Relaxed structures: MgCu2TiO4

Films of MgCu2TiO4 with (010) faces were cut to different thicknesses. Each has the bulk's composition, and bare surfaces. Indices refer to the conventional cell of the ordered crystal (C2/m). On the hexagonal axes of the simpler crystal in which Mg and Ti aren't told apart, (010) is of the type {11-20}. The in-plane lattice was held at the bulk's, and all atoms relaxed.

The (010) surface of MgCu2TiO4 (C2/m), 4.6 Å film, relaxed in PBE (Quantum ESPRESSO):
24
Lattice="5.3297 0.0004 0 -1.861 11.4553 0 0 0 16.0588" pbc="T T F"
O 3.219 4.692 6.364
O 0.249 6.764 6.364
Mg 0 0 6.646
O 3.638 1.04 6.589
Cu 3.5 2.861 6.56
Ti 1.734 5.728 6.641
Cu -0.032 8.595 6.56
O -0.169 10.416 6.589
Ti 2.665 0 8.029
O 1 1.084 8.029
Cu 0.831 2.88 8.029
O 0.84 4.725 8.029
Mg -0.931 5.728 8.029
O 2.629 6.73 8.029
Cu 2.637 8.576 8.029
O 2.468 10.372 8.029
Mg 0 0 9.413
Ti 1.734 5.728 9.418
O 3.638 1.04 9.47
Cu 3.5 2.861 9.499
Cu -0.032 8.595 9.499
O -0.169 10.416 9.47
O 3.219 4.692 9.694
O 0.249 6.764 9.694

The (010) surface of MgCu2TiO4 (C2/m), 6.1 Å film, relaxed in PBE (Quantum ESPRESSO):
32
Lattice="5.3297 0.0004 0 -1.861 11.4553 0 0 0 17.5882" pbc="T T F"
O 3.656 1.07 6.378
O 3.196 4.754 6.431
O 0.273 6.701 6.431
O -0.188 10.385 6.378
Cu 3.424 2.919 6.505
Cu 0.045 8.537 6.505
Mg 0 0 6.592
Ti 1.734 5.728 6.986
Ti 2.665 0 7.534
O 1.04 1.009 7.944
O 2.428 10.446 7.944
Mg -0.931 5.728 7.985
Cu 0.979 2.831 8.147
Cu 2.49 8.624 8.147
O 0.824 4.672 8.201
O 2.644 6.784 8.201
O 3.575 1.056 9.387
Cu 3.421 2.897 9.441
Cu 0.048 8.559 9.441
O -0.106 10.399 9.387
Mg 0 0 9.603
O 3.359 4.719 9.644
O 0.11 6.737 9.644
Ti 1.734 5.728 10.054
Ti 2.665 0 10.602
Mg -0.931 5.728 10.996
Cu 0.975 2.809 11.084
Cu 2.493 8.646 11.084
O 1.204 0.974 11.157
O 0.743 4.658 11.21
O 2.726 6.798 11.21
O 2.265 10.482 11.157

The (010) surface of MgCu2TiO4 (C2/m), 7.6 Å film, relaxed in PBE (Quantum ESPRESSO):
40
Lattice="5.3297 0.0004 0 -1.861 11.4553 0 0 0 19.1177" pbc="T T F"
O 3.217 4.73 6.294
O 0.252 6.725 6.294
Cu 3.448 2.9 6.528
Cu 0.021 8.556 6.528
O 3.642 1.074 6.607
O -0.173 10.382 6.607
Mg 0 0 6.674
Ti 1.734 5.728 6.703
Ti 2.665 0 7.882
Mg -0.931 5.728 7.911
O 0.996 1.044 8.02
O 0.868 4.706 8.029
O 2.6 6.75 8.029
O 2.472 10.412 8.02
Cu 0.964 2.854 8.124
Cu 2.505 8.601 8.124
Mg 0 0 9.559
O 3.476 1.016 9.559
Cu 3.447 2.865 9.559
O 3.397 4.734 9.559
Ti 1.734 5.728 9.559
O 0.072 6.722 9.559
Cu 0.022 8.591 9.559
O -0.008 10.439 9.559
Cu 0.964 2.854 10.993
Cu 2.505 8.601 10.993
O 0.996 1.044 11.098
O 0.868 4.706 11.089
O 2.6 6.75 11.089
O 2.472 10.412 11.098
Ti 2.665 0 11.236
Mg -0.931 5.728 11.207
Mg 0 0 12.444
Ti 1.734 5.728 12.415
O 3.642 1.074 12.511
O -0.173 10.382 12.511
Cu 3.448 2.9 12.59
Cu 0.021 8.556 12.59
O 3.217 4.73 12.824
O 0.252 6.725 12.824
